Relaxed structures: Fe4Pt3Pd2

Films of Fe4Pt3Pd2 with (001) faces were cut to different thicknesses. Each has the bulk's composition, and bare surfaces. Indices refer to the conventional cell of the ordered crystal (C2/m). The in-plane lattice was held at the bulk's, and all atoms relaxed.

The (001) surface of Fe4Pt3Pd2 (C2/m), 15.3 Å film, spin-polarized, relaxed in r2SCAN:
18
Lattice="4.6425 -0.0298 0 -1.6107 3.5457 0 0 0 27.3164" pbc="T T F"
Pt 3.48 1.581 6.633
Fe 1.303 2.731 7.124
Pd 0.814 0.37 8.037
Fe 3.125 1.42 9.039
Pt 0.831 2.516 9.798
Fe 0.15 0.068 10.589
Pd 2.478 1.125 11.499
Fe 0.251 2.253 12.442
Pt 2.605 3.322 13.112
Pt 1.835 0.834 14.204
Fe -0.454 1.933 14.875
Pd 1.962 3.03 15.817
Fe 1.258 0.571 16.727
Pt 3.609 1.639 17.518
Fe 1.315 2.736 18.278
Pd 0.594 0.27 19.279
Fe 3.137 1.425 20.192
Pt 0.959 2.575 20.683

The (001) surface of Fe4Pt3Pd2 (C2/m), 15.3 Å film, spin-polarized, relaxed in PBEsol:
18
Lattice="4.6029 0 0 -1.5747 3.4665 0 0 0 27.3164" pbc="T T F"
Pt 3.769 1.712 6.595
Fe 1.651 2.841 7.357
Pd 0.965 0.439 8.102
Fe 3.255 1.479 9.03
Pt 0.922 2.51 9.852
Fe 0.218 0.099 10.634
Pd 2.547 1.157 11.495
Fe 0.286 2.221 12.418
Pt 2.613 3.278 13.16
Pt 1.816 0.825 14.157
Fe -0.46 1.882 14.898
Pd 1.881 2.945 15.821
Fe 1.182 0.537 16.682
Pt 3.506 1.593 17.465
Fe 1.173 2.624 18.287
Pd 0.435 0.197 19.215
Fe 2.778 1.262 19.959
Pt 0.66 2.391 20.721

The (001) surface of Fe4Pt3Pd2 (C2/m), 15.3 Å film, spin-polarized, relaxed in r2SCAN+rVV10:
18
Lattice="4.6281 -0.0203 0 -1.5986 3.5191 0 0 0 27.3164" pbc="T T F"
Pt 3.525 1.601 6.637
Fe 1.348 2.735 7.131
Pd 0.851 0.387 8.061
Fe 3.164 1.437 9.044
Pt 0.878 2.521 9.805
Fe 0.187 0.085 10.612
Pd 2.507 1.139 11.502
Fe 0.267 2.244 12.414
Pt 2.608 3.307 13.131
Pt 1.827 0.83 14.185
Fe -0.461 1.913 14.903
Pd 1.927 2.998 15.814
Fe 1.218 0.553 16.704
Pt 3.557 1.616 17.512
Fe 1.271 2.7 18.273
Pd 0.554 0.252 19.256
Fe 3.086 1.402 20.185
Pt 0.91 2.536 20.679

The (001) surface of Fe4Pt3Pd2 (C2/m), 23.0 Å film, spin-polarized, relaxed in r2SCAN:
27
Lattice="4.6425 -0.0298 0 -1.6107 3.5457 0 0 0 34.9683" pbc="T T F"
Pt 3.386 1.538 6.604
Fe 1.206 2.687 7.09
Pd 0.721 0.328 8.011
Fe 3.032 1.377 9.009
Pt 0.739 2.474 9.768
Fe 0.056 0.025 10.564
Pd 2.382 1.082 11.47
Fe 0.152 2.208 12.404
Pt 2.503 3.276 13.087
Pt 1.732 0.787 14.17
Fe -0.564 1.882 14.853
Pd 1.846 2.977 15.801
Fe 1.156 0.525 16.673
Pt 3.497 1.588 17.484
Fe 1.196 2.682 18.296
Pd 0.505 0.229 19.168
Fe 2.915 1.324 20.115
Pt 0.619 2.42 20.798
Pt 2.88 3.447 21.881
Fe 2.199 0.999 22.564
Pd -0.031 2.125 23.498
Fe 2.295 3.181 24.404
Pt 1.612 0.732 25.2
Fe -0.681 1.829 25.96
Pd 1.63 2.879 26.958
Fe 1.145 0.52 27.879
Pt 3.608 1.639 28.364

The (001) surface of Fe4Pt3Pd2 (C2/m), 23.0 Å film, spin-polarized, relaxed in PBEsol:
27
Lattice="4.6029 0 0 -1.5747 3.4665 0 0 0 34.9683" pbc="T T F"
Pt 3.78 1.717 6.611
Fe 1.663 2.846 7.361
Pd 0.984 0.447 8.113
Fe 3.274 1.487 9.046
Pt 0.941 2.518 9.86
Fe 0.234 0.106 10.643
Pd 2.562 1.164 11.506
Fe 0.297 2.226 12.425
Pt 2.625 3.283 13.169
Pt 1.829 0.831 14.159
Fe -0.453 1.885 14.926
Pd 1.878 2.944 15.825
Fe 1.173 0.533 16.662
Pt 3.477 1.58 17.484
Fe 1.178 2.626 18.307
Pd 0.474 0.215 19.144
Fe 2.804 1.274 20.042
Pt 0.523 2.328 20.809
Pt 2.755 3.342 21.8
Fe 2.054 0.933 22.543
Pd -0.21 1.995 23.463
Fe 2.117 3.053 24.325
Pt 1.41 0.641 25.108
Fe 3.681 1.672 25.923
Pd 1.368 2.712 26.856
Fe 0.688 0.313 27.607
Pt 3.175 1.442 28.357

The (001) surface of Fe4Pt3Pd2 (C2/m), 23.0 Å film, spin-polarized, relaxed in r2SCAN+rVV10:
27
Lattice="4.6281 -0.0203 0 -1.5986 3.5191 0 0 0 34.9683" pbc="T T F"
Pt 3.437 1.561 6.617
Fe 1.259 2.695 7.11
Pd 0.764 0.347 8.042
Fe 3.076 1.397 9.024
Pt 0.791 2.482 9.785
Fe 0.101 0.046 10.593
Pd 2.422 1.1 11.484
Fe 0.186 2.207 12.393
Pt 2.527 3.27 13.113
Pt 1.748 0.794 14.167
Fe -0.542 1.876 14.879
Pd 1.849 2.962 15.806
Fe 1.157 0.526 16.67
Pt 3.489 1.585 17.484
Fe 1.193 2.665 18.298
Pd 0.502 0.228 19.162
Fe 2.893 1.314 20.09
Pt 0.603 2.396 20.801
Pt 2.853 3.419 21.856
Fe 2.165 0.983 22.575
Pd -0.072 2.09 23.484
Fe 2.25 3.145 24.375
Pt 1.559 0.708 25.183
Fe -0.726 1.793 25.944
Pd 1.586 2.843 26.926
Fe 1.091 0.496 27.858
Pt 3.541 1.609 28.351
